Relaxed structures: HfSn2GeO8

In HfSn2GeO8, one Sn atom in 4 (site 1 of 2) was replaced by Ga, Sb or Bi. All runs used one cell of 24 atoms, in which the atoms and the lattice relaxed.

HfSn2GeO8 (Cmm2), relaxed in PBE (VASP):
{"group": "Cmm2", "cell": {"a": 6.706, "b": 6.743, "c": 6.323}, "sites": [["Ge", "2a", 0, 0, 0.9998], ["Hf", "2b", 0, 0.5, 0.2418], ["O", "4d", 0.1927, 0.5, 0.5001], ["O", "4d", 0.2095, 0.5, 0.0032], ["O", "4e", 0, 0.1885, 0.7657], ["O", "4e", 0, 0.1886, 0.2321], ["Sn", "2a", 0, 0, 0.4995], ["Sn", "2b", 0, 0.5, 0.7569]]}

Ga substituting for Sn (site 1 of 2) in HfSn2GeO8 (Cmm2), 1 in 4, relaxed in PBE (VASP):
24
Lattice="0 6.6759 0 -6.7293 0 0 3.3647 -3.3379 6.2588" pbc="T T T"
O -3.365 1.398 0.03
O -3.365 5.278 0.03
O -5.458 0 1.449
O -1.271 0 1.449
O -4.633 3.338 1.446
O -2.097 3.338 1.446
Hf 0 3.338 1.438
Hf -3.365 0 1.595
O 0 2.054 3.111
Sn -3.365 3.338 3.138
O 0 4.622 3.111
O -3.365 -1.281 3.189
Sn 0 0 3.155
O -3.365 1.281 3.189
Ga -3.365 0 4.72
Sn 0 3.338 4.732
O -1.303 0 4.807
O 1.303 0 4.807
O -2.084 3.338 4.801
O 2.084 3.338 4.801
O -3.365 -1.399 6.222
Ge 0 0 6.233
O -3.365 1.399 6.222
Ge -3.365 3.338 6.247

Sb substituting for Sn (site 1 of 2) in HfSn2GeO8 (Cmm2), 1 in 4, relaxed in PBE (VASP):
24
Lattice="0 6.738 0 -6.7642 0 0 3.3821 -3.369 6.36" pbc="T T T"
Ge 0 0 0.003
O -3.382 1.406 0.017
O 0 1.956 0.04
Ge -3.382 3.369 0.02
O 0 4.782 0.04
O -3.382 5.332 0.017
O -5.486 0 1.479
Hf -3.382 0 1.522
O -1.278 0 1.479
O -4.66 3.369 1.474
O -2.104 3.369 1.474
Hf 0 3.369 1.556
O -3.382 -1.303 3.159
Sn 0 0 3.162
O -3.382 1.303 3.159
O 0 2.073 3.184
Sn -3.382 3.369 3.176
O 0 4.665 3.184
Sb -3.382 0 4.808
Sn 0 3.369 4.813
O -1.271 0 4.868
O 1.271 0 4.868
O -2.112 3.369 4.87
O 2.112 3.369 4.87

Bi substituting for Sn (site 1 of 2) in HfSn2GeO8 (Cmm2), 1 in 4, spin-polarized, relaxed in PBE (VASP):
24
Lattice="0 6.7608 0 -6.8153 0 0 3.4077 -3.3804 6.4068" pbc="T T T"
Ge 0 0 0.025
O -3.408 1.405 0.001
Ge -3.408 3.38 0.028
O -3.408 5.356 0.001
O 0 1.905 0.146
O 0 4.856 0.146
O -5.521 0 1.514
Hf -3.408 0 1.51
O -1.295 0 1.514
O -4.697 3.38 1.465
O -2.118 3.38 1.465
Hf 0 3.38 1.584
O -3.408 -1.348 3.082
O -3.408 1.348 3.082
Sn 0 0 3.169
O 0 2.084 3.216
Sn -3.408 3.38 3.185
O 0 4.677 3.216
Bi -3.408 0 4.846
Sn 0 3.38 4.846
O -1.211 0 4.906
O 1.211 0 4.906
O -2.137 3.38 4.904
O 2.137 3.38 4.904
